Relaxed structures: AuGaO3

Films of AuGaO3 with (010) faces were cut to different thicknesses. Each has the bulk's composition, and bare surfaces. Indices refer to the conventional cell of the ordered crystal (Cc). The in-plane lattice was held at the bulk's, and all atoms relaxed.

The (010) surface of AuGaO3 (Cc), 6.3 Å film, relaxed in PBEsol (Quantum ESPRESSO):
10
Lattice="5.22 -0.0038 0 -0.9726 3.628 0 0 0 17.7359" pbc="T T F"
O -0.511 2.925 6.427
O 2.37 1.303 6.779
Ga 0.582 1.388 6.865
Au 3.189 2.799 7.745
O 4.923 0.892 8.513
O 1.826 2.708 9.223
Au 1.065 0.987 9.991
Ga 2.706 3.2 10.871
O -0.726 3.119 10.957
O 2.585 1.109 11.309

The (010) surface of AuGaO3 (Cc), 12.5 Å film, relaxed in PBEsol (Quantum ESPRESSO):
20
Lattice="5.22 -0.0038 0 -0.9726 3.628 0 0 0 23.9887" pbc="T T F"
O -0.576 2.953 6.398
O 2.32 1.323 6.822
Ga 0.528 1.422 6.827
Au 3.155 2.828 7.764
O 4.912 0.917 8.488
O 1.864 2.738 9.296
Au 1.113 0.975 9.904
O -0.622 3.032 10.953
Ga 2.721 3.12 11.15
O 2.594 1.122 11.195
O -0.016 1.123 12.793
Ga 0.111 3.122 12.839
O 1.988 3.031 13.035
Au 3.723 0.973 14.085
O 4.474 2.736 14.693
O 2.302 0.919 15.501
Au 0.545 2.83 16.225
O -0.29 1.325 17.167
Ga 3.138 1.42 17.161
O 2.034 2.951 17.591

The (010) surface of AuGaO3 (Cc), 18.8 Å film, relaxed in PBEsol (Quantum ESPRESSO):
30
Lattice="5.22 -0.0038 0 -0.9726 3.628 0 0 0 30.2415" pbc="T T F"
O -0.583 2.972 6.396
O 2.315 1.341 6.824
Ga 0.524 1.443 6.825
Au 3.151 2.847 7.765
O 4.91 0.936 8.484
O 1.862 2.757 9.301
Au 1.109 0.992 9.9
O -0.63 3.036 10.928
O 2.58 1.139 11.204
Ga 2.712 3.145 11.161
O -0.083 1.104 12.755
Ga 0.079 3.109 12.811
O 1.95 3.03 13.047
Au 3.699 0.971 14.096
O 4.48 2.729 14.661
O 2.356 0.916 15.581
Au 0.603 2.787 16.146
O -0.174 1.218 17.194
Ga 3.175 1.293 17.43
O 2.041 2.916 17.487
O -0.516 2.955 19.038
Ga 0.589 1.333 19.081
O 2.466 1.22 19.313
Au 3.233 2.804 20.341
O 4.958 0.941 20.941
O 1.813 2.752 21.757
Au 1.027 1.035 22.477
O -0.781 3.157 23.418
Ga 2.648 3.255 23.417
O 2.513 1.156 23.846
